Relaxed structures: NiTe2

One point defect at a time was put into NiTe2: Ni vacancy; Te vacancy. The perfect cell has 27 atoms. Its lattice was held, and the atoms relaxed.

A neutral Ni vacancy in NiTe2 (P-3m1), 27-atom cell, relaxed in PBE+D3(BJ) (VASP):
{"group": "R-3m", "cell": {"a": 11.51, "c": 15.363}, "sites": [["Ni", "6c", 0, 0, 0.3365], ["Ni", "18f", 0, 0.3315, 0], ["Te", "18h", 0.1037, 0.5518, 0.5762], ["Te", "18h", 0.1104, 0.5552, 0.2458], ["Te", "18h", 0.1109, 0.2218, 0.2514]]}

A neutral Ni vacancy in NiTe2 (P-3m1), 27-atom cell, relaxed in LDA (CP2K):
{"group": "R-3m", "cell": {"a": 11.453, "c": 15.538}, "sites": [["Ni", "6c", 0, 0, 0.3366], ["Ni", "18f", 0, 0.3318, 0], ["Te", "18h", 0.1017, 0.5508, 0.5775], ["Te", "18h", 0.1103, 0.5551, 0.2471], ["Te", "18h", 0.1108, 0.2216, 0.2529]]}

A neutral Te vacancy in NiTe2 (P-3m1), 27-atom cell, relaxed in PBE+D3(BJ) (VASP):
{"group": "R3m", "cell": {"a": 11.51, "c": 15.363}, "sites": [["Ni", "9b", 0.0975, 0.5488, 0.5493], ["Ni", "9b", 0.1105, 0.221, 0.2232], ["Ni", "9b", 0.1111, 0.5555, 0.2245], ["Te", "3a", 0, 0, 0.3087], ["Te", "3a", 0, 0, 0.6444], ["Te", "9b", 0.209, 0.1045, 0.1298], ["Te", "9b", 0.2162, 0.1081, 0.8107], ["Te", "9b", 0.2218, 0.4436, 0.1395], ["Te", "18c", 0.003, 0.3395, 0.6403]]}

A neutral Te vacancy in NiTe2 (P-3m1), 27-atom cell, relaxed in LDA (CP2K):
{"group": "R3m", "cell": {"a": 11.453, "c": 15.538}, "sites": [["Ni", "9b", 0.0966, 0.5483, 0.5489], ["Ni", "9b", 0.1103, 0.2207, 0.2226], ["Ni", "9b", 0.1109, 0.5555, 0.2247], ["Te", "3a", 0, 0, 0.3068], ["Te", "3a", 0, 0, 0.643], ["Te", "9b", 0.2099, 0.1049, 0.1316], ["Te", "9b", 0.216, 0.108, 0.8123], ["Te", "9b", 0.2221, 0.4441, 0.1413], ["Te", "18c", 0.0027, 0.3394, 0.6386]]}
